Monoclinic Hf2SiGeO4Se4 from first principles

Hf2SiGeO4Se4 was derived from HfSiO2S2 (Cm; itself made from HfSiO4 by substitution) by replacing S by Se, then replacing 50% of the Si by Ge in an ordered pattern.

Method
Quantum ESPRESSO relaxed the cell in PBEsol, with GBRV 1.5 ultrasoft PBEsol pseudopotentials, cutoffs of 45 Ry for the orbitals and 360 Ry for the density, and Gaussian smearing of 0.02 eV. That geometry also served for the hybrid HSE06@PBE (GPAW). A copy was also relaxed with the machine-learned potential SevenNet-0.

Computing times, on virtual CPUs of a shared server
Method | k-points | One run
PBEsol (Quantum ESPRESSO) | 4×4×5 | 3.4 min on 8 CPUs
r2SCAN (VASP) | 4×4×5 | not given
HSE06@PBE (GPAW) | 3×3×3 | not given
SevenNet-0 | n/a | under 1 s on 1 CPU
One run is the wall time to compute the 12-atom cell from scratch, at fixed geometry with those k-points, plus any analysis of its bands, orbitals and charges, which differs between methods.

A machine-learned potential finds that this structure, once disturbed, distorts and gains at least 53 meV per atom.

Structure
The crystal is monoclinic (Cm). Its primitive cell in POSCAR format:
Hf2SiGeO4Se4
1.0
-6.9939 0.3214 0.0147
-0.7161 6.9645 0.0147
3.6197 -3.4206 -5.2156
O Ge Si Se Hf
4 1 1 4 2
Direct
0.3498 0.6299 0.9181
0.6299 0.3498 0.9181
0.2023 0.2023 0.8338
0.7057 0.7057 0.8523
0.4967 0.4967 0.7453
0.0194 0.0194 0.5357
0.815 0.815 0.5547
0.2313 0.8363 0.3559
0.3065 0.3065 0.3021
0.8363 0.2313 0.3559
0.9483 0.9483 0.0368
0.4588 0.4588 0.0913

Properties
Method | Band gap (eV) | Formation energy (eV/atom) | Volume per atom (Å³)
PBEsol | 1.26 | −1.523 | 21.01
HSE06@PBE | 2.29 | n/a | n/a
SevenNet-0 | n/a | −1.545 | 21.63

In PBEsol the valence edge is mainly Se p.

Stability
At 0 K, SevenNet-0 finds a vibration that is very soft or unstable.